Relaxed structures: Ba2BiTaO6

In Ba2BiTaO6, every Bi atom was replaced by Sc or La. Each began in the structure of Ba2BiTaO6, and the atoms and the lattice relaxed within its symmetry.

Ba2LaTaO6 (Amm2), unstable to distortion according to a learned potential, relaxed in PBE (VASP):
{"group": "Amm2", "cell": {"a": 8.391, "b": 6.526, "c": 6.724}, "sites": [["Ba", "4c", 0.2443, 0, 0.0552], ["La", "2a", 0, 0, 0.5061], ["O", "4c", 0.2897, 0, 0.4475], ["O", "4d", 0, 0.2263, 0.2214], ["O", "4e", 0.5, 0.2251, 0.7255], ["Ta", "2b", 0.5, 0, 0.5544]]}
